Relaxed structures: YAu2Ge2

Hydrostatic pressure was applied to YAu2Ge2. The atoms and the lattice relaxed at each pressure.

YAu2Ge2 (I4/mmm), relaxed in LDA (Quantum ESPRESSO):
{"group": "I4/mmm", "cell": {"a": 4.26, "c": 10.369}, "sites": [["Au", "4d", 0, 0.5, 0.25], ["Ge", "4e", 0, 0, 0.3861], ["Y", "2a", 0, 0, 0]]}

YAu2Ge2 (I4/mmm), relaxed in r2SCAN+SOC (our DFT code):
{"group": "I4/mmm", "cell": {"a": 4.339, "c": 10.445}, "sites": [["Au", "4d", 0, 0.5, 0.25], ["Ge", "4e", 0, 0, 0.3855], ["Y", "2a", 0, 0, 0]]}

YAu2Ge2 (I4/mmm), relaxed in TM (VASP):
{"group": "I4/mmm", "cell": {"a": 4.281, "c": 10.526}, "sites": [["Au", "4d", 0, 0.5, 0.25], ["Ge", "4e", 0, 0, 0.3861], ["Y", "2a", 0, 0, 0]]}

YAu2Ge2 (I4/mmm), relaxed in HSEsol (our DFT code):
{"group": "I4/mmm", "cell": {"a": 4.271, "c": 10.494}, "sites": [["Au", "4d", 0, 0.5, 0.25], ["Ge", "4e", 0, 0, 0.3868], ["Y", "2a", 0, 0, 0]]}

YAu2Ge2 (I4/mmm), at 3 GPa, relaxed in r2SCAN (our DFT code):
{"group": "I4/mmm", "cell": {"a": 4.285, "c": 10.477}, "sites": [["Au", "4d", 0, 0.5, 0.25], ["Ge", "4e", 0, 0, 0.3871], ["Y", "2a", 0, 0, 0]]}

YAu2Ge2 (I4/mmm), at 3 GPa, relaxed in PBEsol (our DFT code):
{"group": "I4/mmm", "cell": {"a": 4.248, "c": 10.447}, "sites": [["Au", "4d", 0, 0.5, 0.25], ["Ge", "4e", 0, 0, 0.387], ["Y", "2a", 0, 0, 0]]}

YAu2Ge2 (I4/mmm), at 3 GPa, relaxed in LDA (Quantum ESPRESSO):
{"group": "I4/mmm", "cell": {"a": 4.215, "c": 10.337}, "sites": [["Au", "4d", 0, 0.5, 0.25], ["Ge", "4e", 0, 0, 0.3869], ["Y", "2a", 0, 0, 0]]}

YAu2Ge2 (I4/mmm), at 3 GPa, relaxed in r2SCAN+SOC (our DFT code):
{"group": "I4/mmm", "cell": {"a": 4.291, "c": 10.399}, "sites": [["Au", "4d", 0, 0.5, 0.25], ["Ge", "4e", 0, 0, 0.3863], ["Y", "2a", 0, 0, 0]]}

YAu2Ge2 (I4/mmm), at 3 GPa, relaxed in TM (VASP):
{"group": "I4/mmm", "cell": {"a": 4.241, "c": 10.467}, "sites": [["Au", "4d", 0, 0.5, 0.25], ["Ge", "4e", 0, 0, 0.3865], ["Y", "2a", 0, 0, 0]]}

YAu2Ge2 (I4/mmm), at 3 GPa, relaxed in HSE06 (our DFT code):
{"group": "I4/mmm", "cell": {"a": 4.266, "c": 10.543}, "sites": [["Au", "4d", 0, 0.5, 0.25], ["Ge", "4e", 0, 0, 0.3876], ["Y", "2a", 0, 0, 0]]}

YAu2Ge2 (I4/mmm), at 3 GPa, relaxed in HSEsol (our DFT code):
{"group": "I4/mmm", "cell": {"a": 4.226, "c": 10.457}, "sites": [["Au", "4d", 0, 0.5, 0.25], ["Ge", "4e", 0, 0, 0.3876], ["Y", "2a", 0, 0, 0]]}

YAu2Ge2 (I4/mmm), at 6 GPa, relaxed in r2SCAN (our DFT code):
{"group": "I4/mmm", "cell": {"a": 4.243, "c": 10.433}, "sites": [["Au", "4d", 0, 0.5, 0.25], ["Ge", "4e", 0, 0, 0.3877], ["Y", "2a", 0, 0, 0]]}

YAu2Ge2 (I4/mmm), at 6 GPa, relaxed in PBEsol (our DFT code):
{"group": "I4/mmm", "cell": {"a": 4.205, "c": 10.415}, "sites": [["Au", "4d", 0, 0.5, 0.25], ["Ge", "4e", 0, 0, 0.3877], ["Y", "2a", 0, 0, 0]]}

YAu2Ge2 (I4/mmm), at 6 GPa, relaxed in LDA (Quantum ESPRESSO):
{"group": "I4/mmm", "cell": {"a": 4.174, "c": 10.312}, "sites": [["Au", "4d", 0, 0.5, 0.25], ["Ge", "4e", 0, 0, 0.3877], ["Y", "2a", 0, 0, 0]]}

YAu2Ge2 (I4/mmm), at 6 GPa, relaxed in r2SCAN+SOC (our DFT code):
{"group": "I4/mmm", "cell": {"a": 4.249, "c": 10.361}, "sites": [["Au", "4d", 0, 0.5, 0.25], ["Ge", "4e", 0, 0, 0.387], ["Y", "2a", 0, 0, 0]]}

YAu2Ge2 (I4/mmm), at 6 GPa, relaxed in TM (VASP):
{"group": "I4/mmm", "cell": {"a": 4.19, "c": 10.482}, "sites": [["Au", "4d", 0, 0.5, 0.25], ["Ge", "4e", 0, 0, 0.3885], ["Y", "2a", 0, 0, 0]]}

YAu2Ge2 (I4/mmm), at 6 GPa, relaxed in HSE06 (our DFT code):
{"group": "I4/mmm", "cell": {"a": 4.226, "c": 10.496}, "sites": [["Au", "4d", 0, 0.5, 0.25], ["Ge", "4e", 0, 0, 0.3882], ["Y", "2a", 0, 0, 0]]}

YAu2Ge2 (I4/mmm), at 6 GPa, relaxed in HSEsol (our DFT code):
{"group": "I4/mmm", "cell": {"a": 4.191, "c": 10.405}, "sites": [["Au", "4d", 0, 0.5, 0.25], ["Ge", "4e", 0, 0, 0.3881], ["Y", "2a", 0, 0, 0]]}

YAu2Ge2 (I4/mmm), at 9 GPa, relaxed in r2SCAN (our DFT code):
{"group": "I4/mmm", "cell": {"a": 4.206, "c": 10.397}, "sites": [["Au", "4d", 0, 0.5, 0.25], ["Ge", "4e", 0, 0, 0.3883], ["Y", "2a", 0, 0, 0]]}

YAu2Ge2 (I4/mmm), at 9 GPa, relaxed in PBEsol (our DFT code):
{"group": "I4/mmm", "cell": {"a": 4.167, "c": 10.384}, "sites": [["Au", "4d", 0, 0.5, 0.25], ["Ge", "4e", 0, 0, 0.3884], ["Y", "2a", 0, 0, 0]]}

YAu2Ge2 (I4/mmm), at 9 GPa, relaxed in LDA (Quantum ESPRESSO):
{"group": "I4/mmm", "cell": {"a": 4.138, "c": 10.289}, "sites": [["Au", "4d", 0, 0.5, 0.25], ["Ge", "4e", 0, 0, 0.3884], ["Y", "2a", 0, 0, 0]]}

YAu2Ge2 (I4/mmm), at 9 GPa, relaxed in r2SCAN+SOC (our DFT code):
{"group": "I4/mmm", "cell": {"a": 4.212, "c": 10.33}, "sites": [["Au", "4d", 0, 0.5, 0.25], ["Ge", "4e", 0, 0, 0.3876], ["Y", "2a", 0, 0, 0]]}

YAu2Ge2 (I4/mmm), at 9 GPa, relaxed in TM (VASP):
{"group": "I4/mmm", "cell": {"a": 4.168, "c": 10.377}, "sites": [["Au", "4d", 0, 0.5, 0.25], ["Ge", "4e", 0, 0, 0.3879], ["Y", "2a", 0, 0, 0]]}

YAu2Ge2 (I4/mmm), at 9 GPa, relaxed in HSE06 (our DFT code):
{"group": "I4/mmm", "cell": {"a": 4.191, "c": 10.447}, "sites": [["Au", "4d", 0, 0.5, 0.25], ["Ge", "4e", 0, 0, 0.3886], ["Y", "2a", 0, 0, 0]]}

YAu2Ge2 (I4/mmm), at 9 GPa, relaxed in HSEsol (our DFT code):
{"group": "I4/mmm", "cell": {"a": 4.158, "c": 10.365}, "sites": [["Au", "4d", 0, 0.5, 0.25], ["Ge", "4e", 0, 0, 0.3886], ["Y", "2a", 0, 0, 0]]}
